Relaxed structures: MgCd3Hg3S7

In MgCd3Hg3S7, one Hg atom in 6 (site 1 of 3) was replaced by Al, Ga or Sb. All runs used one cell of 28 atoms, in which the atoms and the lattice relaxed.

MgCd3Hg3S7 (P1), relaxed in r2SCAN:
28
Lattice="0 -8.3103 0.0008 9.0406 -2.0776 0.0042 -3.8024 -4.1561 9.4029" pbc="T T T"
S 4.727 -8.31 0.994
S 4.727 -4.155 0.994
Cd 3.303 -6.233 1.33
Cd 3.303 -2.078 1.33
S 8.084 -10.388 2.251
S 8.084 -6.233 2.25
Cd 6.666 -8.311 2.647
Cd 6.666 -4.155 2.646
S 2.377 -10.388 3.7
S 2.377 -6.233 3.699
Hg 0.902 -8.311 4.005
Hg 0.902 -4.156 4.004
S 5.756 -8.311 5.016
S 5.756 -4.156 5.016
Hg 4.298 -10.389 5.385
Hg 4.298 -6.234 5.385
S 0.03 -8.311 6.415
S 0.03 -4.156 6.415
Hg -1.428 -10.389 6.786
Hg -1.428 -6.234 6.786
S 3.404 -10.388 7.793
S 3.404 -6.233 7.792
Cd 1.962 -12.466 8.069
Cd 1.962 -8.311 8.068
S -2.484 -10.388 9.127
S -2.484 -6.233 9.126
Mg -3.781 -8.311 9.393
Mg -3.781 -4.156 9.393

MgCd3Hg3S7 (P1), relaxed in PBEsol:
28
Lattice="0 -8.2528 0.001 8.9655 -2.0631 0.0047 -3.7703 -4.1275 9.3225" pbc="T T T"
S 4.688 -8.253 0.99
S 4.688 -4.126 0.99
Cd 3.28 -6.19 1.32
Cd 3.28 -2.063 1.32
S 8.01 -6.19 2.25
S 8.01 -10.316 2.25
Cd 6.608 -8.253 2.63
Cd 6.608 -4.127 2.63
S 2.36 -10.316 3.669
S 2.36 -6.19 3.668
Hg 0.907 -8.254 3.967
Hg 0.907 -4.127 3.966
S 5.702 -8.253 4.98
S 5.702 -4.127 4.979
Hg 4.266 -10.317 5.341
Hg 4.266 -6.19 5.341
S 0.028 -8.254 6.352
S 0.028 -4.127 6.352
Hg -1.408 -10.317 6.72
Hg -1.408 -6.191 6.719
S 3.358 -10.317 7.717
S 3.358 -6.19 7.716
Cd 1.936 -12.38 8.001
Cd 1.936 -8.254 8.001
S -2.446 -10.316 9.043
S -2.446 -6.19 9.042
Mg -3.752 -8.253 9.313
Mg -3.752 -4.127 9.312

MgCd3Hg3S7 (started in P1), relaxed in HSE06:
{"group": "Cm", "cell": {"a": 18.091, "b": 4.156, "c": 10.147, "beta": 112.02}, "sites": [["Cd", "2a", 0.2123, 0.5, 0.1414], ["Cd", "2a", 0.2885, 0, 0.8578], ["Cd", "2a", 0.4281, 0, 0.2812], ["Hg", "2a", 0.0723, 0.5, 0.7206], ["Hg", "2a", 0.1402, 0, 0.4264], ["Hg", "2a", 0.3582, 0.5, 0.5727], ["Mg", "2a", 0.0007, 0, 0.9989], ["S", "2a", 0.0668, 0.5, 0.9694], ["S", "2a", 0.1444, 0, 0.6815], ["S", "2a", 0.2143, 0.5, 0.3937], ["S", "2a", 0.2838, 0, 0.1058], ["S", "2a", 0.3621, 0.5, 0.8277], ["S", "2a", 0.43, 0, 0.5332], ["S", "2a", 0.4981, 0.5, 0.2398]]}

Al substituting for Hg (site 1 of 3) in MgCd3Hg3S7 (P1), 1 in 6, relaxed in r2SCAN:
28
Lattice="-0.0081 -8.2977 -0.0057 9.0195 -2.0656 -0.0085 -3.8099 -4.1461 9.3519" pbc="T T T"
Mg 8.983 -2.069 -0.006
Mg 0.007 -4.159 0.051
S 4.747 -8.31 0.908
S 4.758 -4.134 0.903
Cd 3.368 -6.22 1.331
Cd 3.32 -2.074 1.258
S 7.954 -10.356 2.237
S 8.065 -6.233 2.285
Cd 6.587 -8.252 2.662
Cd 6.612 -4.184 2.664
S 2.399 -10.344 3.612
S 2.606 -6.216 3.806
Hg 0.909 -8.279 3.93
Hg 0.975 -4.122 3.99
S 5.579 -8.094 5.024
S 5.602 -4.346 5.038
Hg 4.238 -10.377 5.345
Al 4.314 -6.214 5.312
S -0.081 -8.28 6.315
S 0.02 -4.151 6.36
Hg -1.457 -6.179 6.808
Hg -1.437 -10.392 6.851
S 3.482 -6.227 7.465
S 3.399 -10.353 7.759
Cd 1.974 -12.439 7.935
Cd 1.909 -8.292 7.888
S -2.558 -6.215 9.121
S -2.523 -10.391 9.195

Al substituting for Hg (site 1 of 3) in MgCd3Hg3S7 (P1), 1 in 6, relaxed in PBEsol:
28
Lattice="-0.008 -8.2366 -0.0057 8.9386 -2.0504 -0.0023 -3.7694 -4.1155 9.2866" pbc="T T T"
Mg 0.013 -4.128 0.047
Mg 8.905 -2.051 0.005
S 4.712 -8.25 0.912
S 4.722 -4.101 0.912
Cd 3.348 -6.174 1.321
Cd 3.296 -2.057 1.255
S 7.899 -10.277 2.256
S 8 -6.185 2.29
Cd 6.536 -8.19 2.647
Cd 6.563 -4.149 2.651
S 2.375 -10.271 3.587
S 2.557 -6.178 3.765
Hg 0.907 -8.228 3.929
Hg 0.977 -4.101 3.97
S 5.535 -8.055 4.99
S 5.556 -4.29 5.005
Hg 4.192 -10.297 5.313
Al 4.27 -6.168 5.275
S -0.08 -8.22 6.281
S 0.022 -4.119 6.316
Hg -1.45 -6.13 6.737
Hg -1.435 -10.319 6.776
S 3.436 -6.182 7.426
S 3.361 -10.275 7.701
Cd 1.889 -8.229 7.848
Cd 1.953 -12.347 7.887
S -2.505 -6.166 9.046
S -2.468 -10.314 9.114

Al substituting for Hg (site 1 of 3) in MgCd3Hg3S7 (P1), 1 in 6, relaxed in HSE06:
28
Lattice="0.0028 -8.3024 -0.0006 9.0219 -2.0786 -0.0045 -3.8015 -4.1492 9.3704" pbc="T T T"
Mg 8.994 -2.073 -0.004
Mg 0.015 -4.153 0.051
S 4.76 -8.316 0.922
S 4.765 -4.138 0.919
Cd 3.374 -6.227 1.342
Cd 3.321 -2.077 1.266
S 7.993 -10.368 2.257
S -0.934 -4.165 2.304
Cd 6.61 -8.268 2.667
Cd 6.633 -4.193 2.665
S 2.409 -10.366 3.628
S 2.609 -6.233 3.823
Hg 0.923 -8.312 3.971
Hg 0.988 -4.151 4.011
S 5.582 -8.116 5.034
S 5.607 -4.345 5.048
Al 4.325 -6.224 5.327
Hg 4.225 -10.398 5.367
S -0.077 -8.289 6.344
S 0.016 -4.159 6.374
Hg -1.463 -6.191 6.804
Hg -1.425 -10.409 6.853
S 3.491 -6.234 7.482
S 3.413 -10.365 7.772
Cd 1.919 -8.303 7.921
Cd 1.981 -12.453 7.961
S -2.536 -6.211 9.126
S -2.495 -10.386 9.196

Ga substituting for Hg (site 1 of 3) in MgCd3Hg3S7 (P1), 1 in 6, relaxed in r2SCAN:
28
Lattice="-0.0104 -8.3119 -0.0056 9.0272 -2.0667 0.0046 -3.8009 -4.1543 9.3392" pbc="T T T"
Mg 0.007 -4.165 0.037
S 4.738 -8.324 0.926
S 4.75 -4.141 0.924
Cd 3.36 -6.229 1.337
Cd 3.315 -2.077 1.277
S 7.966 -10.373 2.239
S 8.069 -6.24 2.286
Cd 6.598 -8.268 2.659
Cd 6.623 -4.185 2.663
S 2.391 -10.363 3.632
S 2.574 -6.228 3.805
Hg 0.903 -8.294 3.921
Hg 0.967 -4.129 3.982
S 5.609 -8.128 5.031
S 5.632 -4.328 5.045
Hg 4.273 -10.389 5.335
Ga 4.323 -6.222 5.313
S -0.057 -8.296 6.321
S 0.032 -4.156 6.365
Hg -1.432 -10.403 6.823
Hg -1.442 -6.194 6.785
S 3.481 -6.238 7.498
S 3.407 -10.373 7.755
Cd 1.985 -12.458 7.942
Cd 1.929 -8.308 7.902
S -2.538 -6.229 9.103
S -2.51 -10.407 9.17
Mg 5.204 -6.225 9.339

Ga substituting for Hg (site 1 of 3) in MgCd3Hg3S7 (P1), 1 in 6, relaxed in PBEsol:
28
Lattice="-0.0101 -8.2493 -0.0058 8.9486 -2.0513 0.0081 -3.764 -4.1227 9.2724" pbc="T T T"
Mg 0.012 -4.133 0.032
Mg 8.929 -2.054 0.008
S 4.702 -8.262 0.929
S 4.715 -4.108 0.931
Cd 3.338 -6.182 1.325
Cd 3.291 -2.061 1.274
S 7.912 -10.293 2.253
S 8.002 -6.192 2.287
Cd 6.547 -8.207 2.644
Cd 6.573 -4.148 2.649
S 2.368 -10.289 3.607
S 2.527 -6.187 3.76
Hg 0.905 -8.236 3.915
Hg 0.965 -4.105 3.958
S 5.565 -8.088 4.996
S 5.586 -4.27 5.009
Hg 4.229 -10.308 5.303
Ga 4.28 -6.175 5.273
S -0.055 -8.234 6.282
S 0.031 -4.122 6.316
Hg -1.428 -10.326 6.749
Hg -1.432 -6.145 6.715
S 3.433 -6.191 7.455
S 3.366 -10.294 7.693
Cd 1.961 -12.366 7.891
Cd 1.907 -8.243 7.859
S -2.488 -6.181 9.026
S -2.46 -10.328 9.087

Ga substituting for Hg (site 1 of 3) in MgCd3Hg3S7 (P1), 1 in 6, relaxed in HSE06:
28
Lattice="0.0024 -8.3266 0.0011 9.0254 -2.0842 0.0152 -3.7831 -4.1634 9.3506" pbc="T T T"
Mg 0.017 -4.165 0.028
S 4.745 -8.341 0.954
S 4.75 -4.149 0.952
Cd 3.306 -2.083 1.297
Cd 3.36 -6.244 1.352
S 8.012 -10.399 2.264
S 8.093 -6.261 2.299
Cd 6.625 -8.297 2.665
Cd 6.645 -4.2 2.663
S 2.394 -10.398 3.662
S 2.563 -6.255 3.825
Hg 0.919 -8.341 3.963
Hg 0.974 -4.159 3.999
S 5.623 -8.161 5.041
S 5.64 -4.336 5.051
Ga 4.335 -6.245 5.33
Hg 4.295 -10.419 5.355
S -0.04 -8.317 6.354
S 0.038 -4.172 6.381
Hg -1.419 -10.438 6.802
Hg -1.444 -6.216 6.766
S 3.49 -6.253 7.524
S 3.422 -10.399 7.773
Cd 1.948 -8.334 7.943
Cd 2.002 -12.485 7.977
S -2.504 -6.235 9.095
S -2.467 -10.415 9.154
Mg 5.235 -6.243 9.355

Sb substituting for Hg (site 1 of 3) in MgCd3Hg3S7 (P1), 1 in 6, relaxed in r2SCAN:
28
Lattice="-0.0771 -8.2952 0.1092 8.999 -1.9897 0.0295 -3.8324 -4.3083 9.6261" pbc="T T T"
Mg -0.05 -8.326 0.23
S 4.673 -4.188 1.045
S 4.646 -8.347 1.103
Cd 3.243 -6.258 1.316
Cd 3.268 -2.1 1.404
S 8.017 -6.19 2.317
S 7.957 -10.219 2.514
Cd 6.674 -4.058 2.606
Cd 6.478 -8.147 2.864
S 2.304 -6.37 3.688
S 2.341 -10.477 3.912
Hg 0.849 -4.209 4.072
Hg 0.775 -8.512 4.279
S 5.901 -4.038 5.049
S 5.459 -7.877 5.252
Sb 4.012 -5.776 5.542
Hg 4.3 -10.228 5.629
S 0.096 -4.329 6.54
S -0.089 -8.348 6.66
Hg -1.36 -10.529 7.072
Hg -1.587 -6.223 7.053
S 3.317 -10.574 8.032
S 3.353 -6.493 8.199
Cd 1.841 -8.525 8.322
Cd 1.883 -12.661 8.412
S -2.574 -10.593 9.356
S -2.551 -6.427 9.438
Mg 5.14 -10.501 9.669

Sb substituting for Hg (site 1 of 3) in MgCd3Hg3S7 (P1), 1 in 6, relaxed in PBEsol:
28
Lattice="-0.0886 -8.2456 0.0647 8.9357 -1.9647 0.0223 -3.8091 -4.2385 9.4702" pbc="T T T"
Mg -0.037 -8.271 0.18
S 4.623 -8.281 1.048
S 4.645 -4.153 1.018
Cd 3.227 -6.213 1.276
Cd 3.265 -2.068 1.358
S 7.956 -6.141 2.303
S 7.868 -10.161 2.43
Cd 6.619 -4.034 2.579
Cd 6.43 -8.095 2.814
S 2.247 -6.35 3.601
S 2.305 -10.403 3.791
Hg 0.886 -4.195 4.008
Hg 0.764 -8.444 4.156
S 5.766 -12.196 5.064
S 5.395 -7.862 5.157
Hg 4.249 -10.15 5.472
Sb 3.935 -5.669 5.474
S 0.073 -4.258 6.431
S -0.102 -8.244 6.514
Hg -1.35 -10.408 6.92
Hg -1.599 -6.146 6.865
S 3.277 -10.443 7.853
S 3.319 -6.389 8.03
Cd 1.852 -12.508 8.214
Cd 1.811 -8.418 8.155
S -2.553 -10.469 9.176
S -2.511 -6.34 9.25
Mg -3.841 -8.399 9.477

Sb substituting for Hg (site 1 of 3) in MgCd3Hg3S7 (P1), 1 in 6, relaxed in HSE06:
28
Lattice="-0.0485 -8.3159 0.1072 8.992 -2.0261 -0.0018 -3.8444 -4.3023 9.7038" pbc="T T T"
Mg -0.034 -8.342 0.236
S 4.653 -8.355 1.086
S 4.662 -4.198 1.052
Cd 3.248 -6.274 1.304
Cd 3.265 -2.102 1.402
S 8.054 -6.223 2.311
S -0.983 -8.26 2.515
Cd 6.683 -4.101 2.588
Cd 6.532 -8.212 2.794
S 2.365 -6.324 3.714
S 2.342 -10.456 3.915
Hg 0.865 -4.182 4.144
Hg 0.817 -8.464 4.326
S 5.814 -4.104 5.019
S 5.528 -8.048 5.213
Sb 4.114 -5.963 5.529
Hg 4.226 -10.337 5.683
S 0.049 -4.302 6.584
S -0.09 -8.383 6.694
Hg -1.422 -10.537 7.103
Hg -1.533 -6.262 7.116
S 3.299 -10.583 8.08
S 3.29 -6.498 8.33
Cd 1.817 -8.525 8.406
Cd 1.879 -12.695 8.456
S -2.578 -10.589 9.415
S -2.546 -6.407 9.475
Mg 5.138 -10.522 9.716
